Relaxed structures: ZrV2

Films of ZrV2 with (10-10) faces were cut to different thicknesses. Each has the bulk's composition, and bare surfaces. The in-plane lattice was held at the bulk's, and all atoms relaxed.

ZrV2 (P63/mmc), relaxed in r2SCAN+D3(BJ)+SOC:
{"group": "P6_3/mmc", "cell": {"a": 5.218, "c": 8.187}, "sites": [["V", "2a", 0, 0, 0], ["V", "6h", 0.1693, 0.3387, 0.75], ["Zr", "4f", "1/3", "2/3", 0.0634]]}

The (10-10) surface of ZrV2 (P63/mmc), 4.5 Å film, relaxed in r2SCAN:
12
Lattice="5.2621 0 0 0 8.2127 0 0 0 16.0219" pbc="T T F"
Zr 0 0.469 6.544
Zr 0 3.638 6.544
V 2.631 2.053 6.612
V 1.269 6.16 7.474
V 3.993 6.16 7.474
V 2.631 0 8.011
V 2.631 4.106 8.011
V 1.269 2.053 8.548
V 3.993 2.053 8.548
V 2.631 6.16 9.41
Zr 0 4.575 9.478
Zr 0 7.744 9.478

The (10-10) surface of ZrV2 (P63/mmc), 4.5 Å film, relaxed in PBEsol:
12
Lattice="5.1545 0 0 0 8.293 0 0 0 16.0219" pbc="T T F"
Zr 0 0.487 6.584
Zr 0 3.659 6.584
V 2.577 2.073 6.659
V 1.237 6.22 7.423
V 3.917 6.22 7.423
V 2.577 0 8.011
V 2.577 4.147 8.011
V 1.237 2.073 8.599
V 3.917 2.073 8.599
Zr 0 4.634 9.438
V 2.577 6.22 9.363
Zr 0 7.806 9.438

The (10-10) surface of ZrV2 (P63/mmc), 8.9 Å film, relaxed in r2SCAN:
24
Lattice="5.2621 0 0 0 8.2127 0 0 0 20.4865" pbc="T T F"
Zr 0 0.481 6.496
Zr 0 3.625 6.496
V 2.631 2.053 6.606
V 1.25 6.16 7.279
V 4.012 6.16 7.279
V 2.631 4.169 8.024
V 2.631 8.15 8.024
V 1.282 2.053 8.587
V 3.98 2.053 8.587
Zr 0 4.626 9.493
V 2.631 6.16 9.533
Zr 0 7.693 9.493
Zr 2.631 0.52 10.994
V 0 2.053 10.953
Zr 2.631 3.586 10.994
V 1.349 6.16 11.9
V 3.913 6.16 11.9
V 0 0.063 12.463
V 0 4.044 12.463
V 1.381 2.053 13.207
V 3.881 2.053 13.207
V 0 6.16 13.881
Zr 2.631 4.587 13.99
Zr 2.631 7.732 13.99

The (10-10) surface of ZrV2 (P63/mmc), 8.9 Å film, relaxed in PBEsol:
24
Lattice="5.1545 0 0 0 8.293 0 0 0 20.4865" pbc="T T F"
Zr 0 0.503 6.591
Zr 0 3.644 6.591
V 2.577 2.073 6.677
V 1.211 6.22 7.313
V 3.943 6.22 7.313
V 2.577 4.195 8.038
V 2.577 8.245 8.038
V 1.26 2.073 8.686
V 3.895 2.073 8.686
Zr 0 4.67 9.506
V 2.577 6.22 9.513
Zr 0 7.77 9.506
Zr 2.577 0.523 10.98
V 0 2.073 10.974
Zr 2.577 3.623 10.98
V 1.317 6.22 11.8
V 3.837 6.22 11.8
V 0 0.048 12.448
V 0 4.098 12.448
V 1.366 2.073 13.174
V 3.788 2.073 13.174
V 0 6.22 13.809
Zr 2.577 4.65 13.896
Zr 2.577 7.79 13.896

The (10-10) surface of ZrV2 (P63/mmc), 13.4 Å film, relaxed in r2SCAN:
36
Lattice="5.2621 0 0 0 8.2127 0 0 0 24.9512" pbc="T T F"
Zr 0 0.486 6.46
Zr 0 3.62 6.46
V 2.631 2.053 6.564
V 1.248 6.16 7.231
V 4.014 6.16 7.231
V 2.631 4.165 7.966
V 2.631 8.154 7.966
V 1.283 2.053 8.558
V 3.979 2.053 8.558
Zr 0 4.618 9.432
Zr 0 7.701 9.432
V 2.631 6.16 9.476
Zr 2.631 0.523 10.927
V 0 2.053 10.9
Zr 2.631 3.583 10.927
V 1.334 6.16 11.752
V 3.928 6.16 11.752
V 0 0 12.476
V 0 4.106 12.476
V 1.334 2.053 13.199
V 3.928 2.053 13.199
Zr 2.631 4.63 14.024
Zr 2.631 7.69 14.024
V 0 6.16 14.052
Zr 0 0.512 15.519
V 2.631 2.053 15.475
Zr 0 3.594 15.519
V 1.283 6.16 16.393
V 3.979 6.16 16.393
V 2.631 0.058 16.985
V 2.631 4.048 16.985
V 1.248 2.053 17.72
V 4.014 2.053 17.72
V 2.631 6.16 18.387
Zr 0 4.593 18.491
Zr 0 7.727 18.491

The (10-10) surface of ZrV2 (P63/mmc), 13.4 Å film, relaxed in PBEsol:
36
Lattice="5.1545 0 0 0 8.293 0 0 0 24.9512" pbc="T T F"
Zr 0 0.513 6.604
Zr 0 3.633 6.604
V 2.577 2.073 6.698
V 1.209 6.22 7.311
V 3.946 6.22 7.311
V 2.577 4.194 8.041
V 2.577 8.246 8.041
V 1.262 2.073 8.71
V 3.893 2.073 8.71
Zr 0 4.671 9.494
V 2.577 6.22 9.498
Zr 0 7.768 9.494
V 0 2.073 10.946
Zr 2.577 0.526 10.969
Zr 2.577 3.62 10.969
V 1.311 6.22 11.742
V 3.844 6.22 11.742
V 0 0 12.476
V 0 4.147 12.476
V 1.311 2.073 13.209
V 3.844 2.073 13.209
Zr 2.577 4.673 13.982
V 0 6.22 14.005
Zr 2.577 7.767 13.982
Zr 0 0.525 15.457
V 2.577 2.073 15.453
Zr 0 3.622 15.457
V 1.262 6.22 16.241
V 3.893 6.22 16.241
V 2.577 0.047 16.91
V 2.577 4.099 16.91
V 1.209 2.073 17.64
V 3.946 2.073 17.64
Zr 0 4.66 18.347
V 2.577 6.22 18.254
Zr 0 7.78 18.347

The (10-10) surface of ZrV2 (P63/mmc), 13.4 Å film, relaxed in r2SCAN+D3(BJ)+SOC:
36
Lattice="5.2252 0 0 0 8.1657 0 0 0 24.9512" pbc="T T F"
Zr 0 0.487 6.463
Zr 0 3.595 6.463
V 2.613 2.041 6.574
V 1.233 6.124 7.222
V 3.992 6.124 7.222
V 2.613 4.143 7.97
V 2.613 8.105 7.97
V 1.276 2.041 8.589
V 3.95 2.041 8.589
Zr 0 4.596 9.442
Zr 0 7.653 9.442
V 2.613 6.124 9.484
Zr 2.613 0.518 10.936
V 0 2.041 10.902
Zr 2.613 3.565 10.936
V 1.327 6.124 11.754
V 3.898 6.124 11.754
V 0 0 12.476
V 0 4.083 12.476
V 1.327 2.041 13.197
V 3.898 2.041 13.197
Zr 2.613 4.601 14.015
V 0 6.124 14.049
Zr 2.613 7.648 14.015
Zr 0 0.513 15.509
V 2.613 2.041 15.467
Zr 0 3.57 15.509
V 1.276 6.124 16.362
V 3.95 6.124 16.362
V 2.613 0.061 16.981
V 2.613 4.022 16.981
V 1.233 2.041 17.729
V 3.992 2.041 17.729
V 2.613 6.124 18.378
Zr 0 4.57 18.488
Zr 0 7.678 18.488
